Relaxed structures: WCrFeAl

In WCrFeAl, one Al atom in 8 was replaced by Si, Ga or Ge. All runs used one cell of 32 atoms, in which the atoms and the lattice relaxed.

WCrFeAl (F-43m), spin-polarized, relaxed in r2SCAN:
{"group": "F-43m", "cell": {"a": 5.891}, "sites": [["Al", "4b", 0, 0, 0.5], ["Cr", "4d", 0.25, 0.25, 0.75], ["Fe", "4c", 0.25, 0.25, 0.25], ["W", "4a", 0, 0, 0]]}

WCrFeAl (F-43m), spin-polarized, relaxed in r2SCAN+rVV10:
{"group": "F-43m", "cell": {"a": 5.878}, "sites": [["Al", "4b", 0, 0, 0.5], ["Cr", "4d", 0.25, 0.25, 0.75], ["Fe", "4c", 0.25, 0.25, 0.25], ["W", "4a", 0, 0, 0]]}

Si substituting for Al in WCrFeAl (F-43m), 1 in 8, spin-polarized, relaxed in r2SCAN (doubtful: the cells may be in different spin or electronic states, so their differences needn't come from the stated change):
{"group": "F-43m", "cell": {"a": 11.773}, "sites": [["Al", "4c", 0.25, 0.25, 0.25], ["Al", "24f", 0, 0, 0.2514], ["Cr", "16e", 0.1241, 0.1241, 0.1241], ["Cr", "16e", 0.1274, 0.1274, 0.6274], ["Fe", "16e", 0.1247, 0.1247, 0.3753], ["Fe", "16e", 0.1264, 0.1264, 0.8736], ["Si", "4d", 0.25, 0.25, 0.75], ["W", "4a", 0, 0, 0], ["W", "4b", 0, 0, 0.5], ["W", "24g", 0.0012, 0.25, 0.25]]}

Si substituting for Al in WCrFeAl (F-43m), 1 in 8, spin-polarized, relaxed in PBEsol:
{"group": "F-43m", "cell": {"a": 11.699}, "sites": [["Al", "4c", 0.25, 0.25, 0.25], ["Al", "24f", 0, 0, 0.2501], ["Cr", "16e", 0.125, 0.125, 0.125], ["Cr", "16e", 0.1264, 0.1264, 0.6264], ["Fe", "16e", 0.1248, 0.1248, 0.3752], ["Fe", "16e", 0.1264, 0.1264, 0.8736], ["Si", "4d", 0.25, 0.25, 0.75], ["W", "4a", 0, 0, 0], ["W", "4b", 0, 0, 0.5], ["W", "24g", 0.0001, 0.25, 0.75]]}

Si substituting for Al in WCrFeAl (F-43m), 1 in 8, spin-polarized, relaxed in r2SCAN+rVV10 (doubtful: the cells may be in different spin or electronic states, so their differences needn't come from the stated change):
{"group": "F-43m", "cell": {"a": 11.737}, "sites": [["Al", "4c", 0.25, 0.25, 0.25], ["Al", "24f", 0, 0, 0.251], ["Cr", "16e", 0.1243, 0.1243, 0.1243], ["Cr", "16e", 0.1271, 0.1271, 0.6271], ["Fe", "16e", 0.1247, 0.1247, 0.3753], ["Fe", "16e", 0.1265, 0.1265, 0.8735], ["Si", "4d", 0.25, 0.25, 0.75], ["W", "4a", 0, 0, 0], ["W", "4b", 0, 0, 0.5], ["W", "24g", 0.001, 0.25, 0.25]]}

Ga substituting for Al in WCrFeAl (F-43m), 1 in 8, spin-polarized, relaxed in r2SCAN (doubtful):
{"group": "F-43m", "cell": {"a": 11.811}, "sites": [["Al", "4c", 0.25, 0.25, 0.25], ["Al", "24f", 0, 0, 0.2524], ["Cr", "16e", 0.1239, 0.1239, 0.1239], ["Cr", "16e", 0.1261, 0.1261, 0.6261], ["Fe", "16e", 0.1242, 0.1242, 0.8758], ["Fe", "16e", 0.1253, 0.1253, 0.3747], ["Ga", "4d", 0.25, 0.25, 0.75], ["W", "4a", 0, 0, 0], ["W", "4b", 0, 0, 0.5], ["W", "24g", 0.001, 0.25, 0.25]]}

Ga substituting for Al in WCrFeAl (F-43m), 1 in 8, spin-polarized, relaxed in PBEsol:
{"group": "F-43m", "cell": {"a": 11.725}, "sites": [["Al", "4c", 0.25, 0.25, 0.25], ["Al", "24f", 0, 0, 0.2501], ["Cr", "16e", 0.1249, 0.1249, 0.6249], ["Cr", "16e", 0.1252, 0.1252, 0.1252], ["Fe", "16e", 0.1245, 0.1245, 0.8755], ["Fe", "16e", 0.125, 0.125, 0.375], ["Ga", "4d", 0.25, 0.25, 0.75], ["W", "4a", 0, 0, 0], ["W", "4b", 0, 0, 0.5], ["W", "24g", 0.0001, 0.25, 0.75]]}

Ga substituting for Al in WCrFeAl (F-43m), 1 in 8, spin-polarized, relaxed in r2SCAN+rVV10 (doubtful: the cells may be in different spin or electronic states, so their differences needn't come from the stated change):
{"group": "F-43m", "cell": {"a": 11.775}, "sites": [["Al", "4c", 0.25, 0.25, 0.25], ["Al", "24f", 0, 0, 0.2522], ["Cr", "16e", 0.1241, 0.1241, 0.1241], ["Cr", "16e", 0.126, 0.126, 0.626], ["Fe", "16e", 0.1243, 0.1243, 0.8757], ["Fe", "16e", 0.1252, 0.1252, 0.3748], ["Ga", "4d", 0.25, 0.25, 0.75], ["W", "4a", 0, 0, 0], ["W", "4b", 0, 0, 0.5], ["W", "24g", 0.0008, 0.25, 0.25]]}

Ge substituting for Al in WCrFeAl (F-43m), 1 in 8, spin-polarized, relaxed in PBEsol:
{"group": "F-43m", "cell": {"a": 11.719}, "sites": [["Al", "4c", 0.25, 0.25, 0.25], ["Al", "24f", 0, 0, 0.2503], ["Cr", "16e", 0.1252, 0.1252, 0.1252], ["Cr", "16e", 0.1254, 0.1254, 0.6254], ["Fe", "16e", 0.1247, 0.1247, 0.8753], ["Fe", "16e", 0.125, 0.125, 0.375], ["Ge", "4d", 0.25, 0.25, 0.75], ["W", "4a", 0, 0, 0], ["W", "4b", 0, 0, 0.5], ["W", "24g", 0.0005, 0.25, 0.25]]}

Ge substituting for Al in WCrFeAl (F-43m), 1 in 8, spin-polarized, relaxed in r2SCAN+rVV10 (doubtful: the cells may be in different spin or electronic states, so their differences needn't come from the stated change):
{"group": "F-43m", "cell": {"a": 12.076}, "sites": [["Al", "4c", 0.25, 0.25, 0.25], ["Al", "24f", 0, 0, 0.25], ["Cr", "16e", 0.1251, 0.1251, 0.6251], ["Cr", "16e", 0.1253, 0.1253, 0.1253], ["Fe", "16e", 0.1246, 0.1246, 0.8754], ["Fe", "16e", 0.1253, 0.1253, 0.3746], ["Ge", "4d", 0.25, 0.25, 0.75], ["W", "4a", 0, 0, 0], ["W", "4b", 0, 0, 0.5], ["W", "24g", 0.0002, 0.25, 0.25]]}
